Crystal record: Ru3ZnAl4 (Pmmm)

This crystal was modelled from Ru3AuAl4 (Pmmm) by replacing Au by Zn.

How was it computed?
The geometry is from r2SCAN (our DFT code, 500 eV cutoff) under symmetry constraints. Values from PBEsol (our DFT code) and the machine-learned potential PET-MAD-S 1.6 follow a separate relaxation.

Computing times, on virtual CPUs of a shared AMD EPYC server
Method | k-points | One run
r2SCAN (our DFT code) | 12×9×5 | 60 s on 1 CPU
PBEsol (our DFT code) | 12×9×5 | 35 s on 1 CPU
TM (VASP) | 12×9×5 | not given
r2SCAN+SOC (our DFT code) | 12×9×5 | 61 s on 2 CPUs
HSE06 (our DFT code) | 10×7×4 | 47 s on 4 CPUs
HSEsol (our DFT code) | 10×7×4 | 52 s on 4 CPUs
PET-MAD-S 1.6 | n/a | under 1 s on 1 CPU
PBEsol+DMFT (w2dynamics) | 12×8×4 | not given
One run is the wall time to compute the 8-atom cell from scratch, at fixed geometry with those k-points, plus any analysis of its bands, orbitals and charges, which differs between methods. DMFT's k-points and times are for primitive cells, which can have fewer atoms, and one run covers its bands and all the iterations of its loop.

The resistivity is only the part that phonons cause in a perfect, ordered crystal, by the Boltzmann equation with harmonic phonons and no thermal expansion. In tests, half of 74 compounds measured 1.1 to 2 times r2SCAN's value, or 1.2 to 2.1 times PBEsol's, in part from their defects. A quarter measured more, carbides often several times as much, and a few about a third less than was computed. The mean over directions is the inverse of the mean conductivity, and is near a polycrystal's value.

Where are the atoms?
Orthorhombic, Pmmm (No. 47), with a = 3.076 Å, b = 4.164 Å, c = 8.408 Å
Al 1f (1/2, 1/2, 0), 1h (1/2, 1/2, 1/2), 2s (1/2, 0, 0.235)
Ru 1a (0, 0, 0), 2r (0, 1/2, 0.264)
Zn 1c (0, 0, 1/2)

What does the calculation predict?
Property | Method and value
Formation energy (eV/atom) | r2SCAN gives −0.634, PBEsol gives −0.554, PET-MAD-S 1.6 gives −0.656
Volume per atom (Å³) | r2SCAN gives 13.46, PBEsol gives 13.39, PET-MAD-S 1.6 gives 13.49
Resistivity from phonons at 300 K (mean over directions), in μΩ cm | r2SCAN gives 11.12, PBEsol gives 11.59
Bulk modulus (GPa) | PBEsol gives 184, PET-MAD-S 1.6 gives 174

It has no band gap in r2SCAN. It has none in HSE06 or HSEsol either. Dynamical mean-field theory (PBEsol+DMFT in w2dynamics; U = 4.7 eV and J = 0.62 eV on Ru d) describes the paramagnet at 600 K. Such results depend on U and J. The paramagnet is a Fermi liquid. It has a mass enhancement of 1.1 and no large unscreened d moment.

What is known of its stability?
At 0 K, r2SCAN finds no imaginary vibration in a supercell of 192 atoms.